Relaxed structures: MgBi2O6

Biaxial strain was applied to MgBi2O6 in the (001) plane. Positive strain is tensile. The atoms and the rest of the lattice relaxed, so that the only stress is the imposed one.

MgBi2O6 (P42/mnm), relaxed in AM05 (VASP):
{"group": "P4_2/mnm", "cell": {"a": 4.88, "c": 9.838}, "sites": [["Bi", "4e", 0, 0, 0.3331], ["Mg", "2a", 0, 0, 0], ["O", "4f", 0.1974, 0.8026, 0.5], ["O", "8j", 0.1914, 0.8086, 0.1645]]}

MgBi2O6 (P42/mnm), relaxed in BEEF-vdW (VASP):
{"group": "P4_2/mnm", "cell": {"a": 4.938, "c": 9.938}, "sites": [["Bi", "4e", 0, 0, 0.3327], ["Mg", "2a", 0, 0, 0], ["O", "4f", 0.1969, 0.8031, 0.5], ["O", "8j", 0.1915, 0.8085, 0.1645]]}

MgBi2O6 (P42/mnm), -1% biaxial strain in the (001) plane, relaxed in AM05 (VASP):
{"group": "P4_2/mnm", "cell": {"a": 4.831, "c": 9.91}, "sites": [["Bi", "4e", 0, 0, 0.3339], ["Mg", "2a", 0, 0, 0], ["O", "4f", 0.1982, 0.8018, 0.5], ["O", "8j", 0.1906, 0.8094, 0.1647]]}

MgBi2O6 (P42/mnm), -1% biaxial strain in the (001) plane, relaxed in r2SCAN+SOC (our DFT code):
{"group": "P4_2/mnm", "cell": {"a": 4.794, "c": 9.831}, "sites": [["Bi", "4e", 0, 0, 0.3338], ["Mg", "2a", 0, 0, 0], ["O", "4f", 0.1973, 0.8027, 0.5], ["O", "8j", 0.1919, 0.8081, 0.1657]]}

MgBi2O6 (P42/mnm), -1% biaxial strain in the (001) plane, relaxed in HSE06 (our DFT code):
{"group": "P4_2/mnm", "cell": {"a": 4.782, "c": 9.752}, "sites": [["Bi", "4e", 0, 0, 0.3335], ["Mg", "2a", 0, 0, 0], ["O", "4f", 0.1953, 0.8047, 0.5], ["O", "8j", 0.1931, 0.8069, 0.1672]]}

MgBi2O6 (P42/mnm), -1% biaxial strain in the (001) plane, relaxed in LDA (CP2K):
{"group": "P4_2/mnm", "cell": {"a": 4.769, "c": 9.911}, "sites": [["Bi", "4e", 0, 0, 0.3341], ["Mg", "2a", 0, 0, 0], ["O", "4f", 0.1984, 0.8016, 0.5], ["O", "8j", 0.1896, 0.8104, 0.1643]]}

MgBi2O6 (P42/mnm), -0.5% biaxial strain in the (001) plane, relaxed in r2SCAN (our DFT code):
{"group": "P4_2/mnm", "cell": {"a": 4.819, "c": 9.796}, "sites": [["Bi", "4e", 0, 0, 0.3334], ["Mg", "2a", 0, 0, 0], ["O", "4f", 0.1969, 0.8031, 0.5], ["O", "8j", 0.1923, 0.8077, 0.1657]]}

MgBi2O6 (P42/mnm), -0.5% biaxial strain in the (001) plane, relaxed in PBEsol (our DFT code):
{"group": "P4_2/mnm", "cell": {"a": 4.826, "c": 9.842}, "sites": [["Bi", "4e", 0, 0, 0.3335], ["Mg", "2a", 0, 0, 0], ["O", "4f", 0.1974, 0.8026, 0.5], ["O", "8j", 0.1915, 0.8085, 0.1652]]}

MgBi2O6 (P42/mnm), -0.5% biaxial strain in the (001) plane, relaxed in AM05 (VASP):
{"group": "P4_2/mnm", "cell": {"a": 4.855, "c": 9.874}, "sites": [["Bi", "4e", 0, 0, 0.3335], ["Mg", "2a", 0, 0, 0], ["O", "4f", 0.1978, 0.8022, 0.5], ["O", "8j", 0.191, 0.809, 0.1646]]}

MgBi2O6 (P42/mnm), -0.5% biaxial strain in the (001) plane, relaxed in r2SCAN+SOC (our DFT code):
{"group": "P4_2/mnm", "cell": {"a": 4.818, "c": 9.795}, "sites": [["Bi", "4e", 0, 0, 0.3334], ["Mg", "2a", 0, 0, 0], ["O", "4f", 0.1969, 0.8031, 0.5], ["O", "8j", 0.1922, 0.8078, 0.1656]]}

MgBi2O6 (P42/mnm), -0.5% biaxial strain in the (001) plane, relaxed in HSE06 (our DFT code):
{"group": "P4_2/mnm", "cell": {"a": 4.806, "c": 9.717}, "sites": [["Bi", "4e", 0, 0, 0.3331], ["Mg", "2a", 0, 0, 0], ["O", "4f", 0.1949, 0.8051, 0.5], ["O", "8j", 0.1933, 0.8067, 0.1671]]}

MgBi2O6 (P42/mnm), -0.5% biaxial strain in the (001) plane, relaxed in LDA (CP2K):
{"group": "P4_2/mnm", "cell": {"a": 4.793, "c": 9.876}, "sites": [["Bi", "4e", 0, 0, 0.3337], ["Mg", "2a", 0, 0, 0], ["O", "4f", 0.1981, 0.8019, 0.5], ["O", "8j", 0.19, 0.81, 0.1642]]}

MgBi2O6 (P42/mnm), +0.5% biaxial strain in the (001) plane, relaxed in r2SCAN (our DFT code):
{"group": "P4_2/mnm", "cell": {"a": 4.867, "c": 9.728}, "sites": [["Bi", "4e", 0, 0, 0.3326], ["Mg", "2a", 0, 0, 0], ["O", "4f", 0.196, 0.804, 0.5], ["O", "8j", 0.1928, 0.8072, 0.1656]]}

MgBi2O6 (P42/mnm), +0.5% biaxial strain in the (001) plane, relaxed in PBEsol (our DFT code):
{"group": "P4_2/mnm", "cell": {"a": 4.875, "c": 9.773}, "sites": [["Bi", "4e", 0, 0, 0.3328], ["Mg", "2a", 0, 0, 0], ["O", "4f", 0.1965, 0.8035, 0.5], ["O", "8j", 0.1921, 0.8079, 0.165]]}

MgBi2O6 (P42/mnm), +0.5% biaxial strain in the (001) plane, relaxed in AM05 (VASP):
{"group": "P4_2/mnm", "cell": {"a": 4.904, "c": 9.804}, "sites": [["Bi", "4e", 0, 0, 0.3327], ["Mg", "2a", 0, 0, 0], ["O", "4f", 0.197, 0.803, 0.5], ["O", "8j", 0.1917, 0.8083, 0.1644]]}

MgBi2O6 (P42/mnm), +0.5% biaxial strain in the (001) plane, relaxed in r2SCAN+SOC (our DFT code):
{"group": "P4_2/mnm", "cell": {"a": 4.866, "c": 9.726}, "sites": [["Bi", "4e", 0, 0, 0.3326], ["Mg", "2a", 0, 0, 0], ["O", "4f", 0.196, 0.804, 0.5], ["O", "8j", 0.1927, 0.8073, 0.1654]]}

MgBi2O6 (P42/mnm), +0.5% biaxial strain in the (001) plane, relaxed in HSE06 (our DFT code):
{"group": "P4_2/mnm", "cell": {"a": 4.855, "c": 9.651}, "sites": [["Bi", "4e", 0, 0, 0.3324], ["Mg", "2a", 0, 0, 0], ["O", "4f", 0.1938, 0.8062, 0.5], ["O", "8j", 0.1937, 0.8063, 0.167]]}

MgBi2O6 (P42/mnm), +0.5% biaxial strain in the (001) plane, relaxed in LDA (CP2K):
{"group": "P4_2/mnm", "cell": {"a": 4.841, "c": 9.808}, "sites": [["Bi", "4e", 0, 0, 0.3329], ["Mg", "2a", 0, 0, 0], ["O", "4f", 0.1973, 0.8027, 0.5], ["O", "8j", 0.1907, 0.8093, 0.164]]}

MgBi2O6 (P42/mnm), +1% biaxial strain in the (001) plane, relaxed in AM05 (VASP):
{"group": "P4_2/mnm", "cell": {"a": 4.929, "c": 9.772}, "sites": [["Bi", "4e", 0, 0, 0.3324], ["Mg", "2a", 0, 0, 0], ["O", "4f", 0.1965, 0.8035, 0.5], ["O", "8j", 0.192, 0.808, 0.1643]]}

MgBi2O6 (P42/mnm), +1% biaxial strain in the (001) plane, relaxed in BEEF-vdW (VASP):
{"group": "P4_2/mnm", "cell": {"a": 4.987, "c": 9.877}, "sites": [["Bi", "4e", 0, 0, 0.332], ["Mg", "2a", 0, 0, 0], ["O", "4f", 0.1959, 0.8041, 0.5], ["O", "8j", 0.1918, 0.8082, 0.1643]]}

MgBi2O6 (P42/mnm), +1% biaxial strain in the (001) plane, relaxed in r2SCAN+SOC (our DFT code):
{"group": "P4_2/mnm", "cell": {"a": 4.891, "c": 9.694}, "sites": [["Bi", "4e", 0, 0, 0.3322], ["Mg", "2a", 0, 0, 0], ["O", "4f", 0.1955, 0.8045, 0.5], ["O", "8j", 0.1929, 0.8071, 0.1654]]}

MgBi2O6 (P42/mnm), +1% biaxial strain in the (001) plane, relaxed in HSE06 (our DFT code):
{"group": "P4_2/mnm", "cell": {"a": 4.879, "c": 9.62}, "sites": [["Bi", "4e", 0, 0, 0.332], ["Mg", "2a", 0, 0, 0], ["O", "4f", 0.1933, 0.8067, 0.5], ["O", "8j", 0.1939, 0.8061, 0.167]]}

MgBi2O6 (P42/mnm), +1% biaxial strain in the (001) plane, relaxed in LDA (CP2K):
{"group": "P4_2/mnm", "cell": {"a": 4.865, "c": 9.776}, "sites": [["Bi", "4e", 0, 0, 0.3326], ["Mg", "2a", 0, 0, 0], ["O", "4f", 0.1969, 0.8031, 0.5], ["O", "8j", 0.191, 0.809, 0.1639]]}

MgBi2O6 (P42/mnm), +1% biaxial strain in the (001) plane, other dimensions held, relaxed in r2SCAN (our DFT code):
{"group": "P4_2/mnm", "cell": {"a": 4.891, "c": 9.761}, "sites": [["Bi", "4e", 0, 0, 0.3325], ["Mg", "2a", 0, 0, 0], ["O", "4f", 0.1953, 0.8047, 0.5], ["O", "8j", 0.1928, 0.8072, 0.1658]]}

MgBi2O6 (P42/mnm), +1% biaxial strain in the (001) plane, other dimensions held, relaxed in PBEsol (our DFT code):
{"group": "P4_2/mnm", "cell": {"a": 4.899, "c": 9.807}, "sites": [["Bi", "4e", 0, 0, 0.3326], ["Mg", "2a", 0, 0, 0], ["O", "4f", 0.1958, 0.8042, 0.5], ["O", "8j", 0.1921, 0.8079, 0.1653]]}

MgBi2O6 (P42/mnm), +1% biaxial strain in the (001) plane, other dimensions held, relaxed in AM05 (VASP):
{"group": "P4_2/mnm", "cell": {"a": 4.929, "c": 9.838}, "sites": [["Bi", "4e", 0, 0, 0.3326], ["Mg", "2a", 0, 0, 0], ["O", "4f", 0.1962, 0.8038, 0.5], ["O", "8j", 0.1917, 0.8083, 0.1647]]}

MgBi2O6 (P42/mnm), +1% biaxial strain in the (001) plane, other dimensions held, relaxed in r2SCAN+SOC (our DFT code):
{"group": "P4_2/mnm", "cell": {"a": 4.891, "c": 9.76}, "sites": [["Bi", "4e", 0, 0, 0.3325], ["Mg", "2a", 0, 0, 0], ["O", "4f", 0.1952, 0.8048, 0.5], ["O", "8j", 0.1927, 0.8073, 0.1658]]}

MgBi2O6 (P42/mnm), +1% biaxial strain in the (001) plane, other dimensions held, relaxed in HSE06 (our DFT code):
{"group": "P4_2/mnm", "cell": {"a": 4.879, "c": 9.684}, "sites": [["Bi", "4e", 0, 0, 0.3323], ["Mg", "2a", 0, 0, 0], ["O", "4f", 0.193, 0.807, 0.5], ["O", "8j", 0.1937, 0.8063, 0.1674]]}

MgBi2O6 (P42/mnm), +1% biaxial strain in the (001) plane, other dimensions held, relaxed in LDA (CP2K):
{"group": "P4_2/mnm", "cell": {"a": 4.865, "c": 9.841}, "sites": [["Bi", "4e", 0, 0, 0.3328], ["Mg", "2a", 0, 0, 0], ["O", "4f", 0.1967, 0.8033, 0.5], ["O", "8j", 0.1907, 0.8093, 0.1643]]}
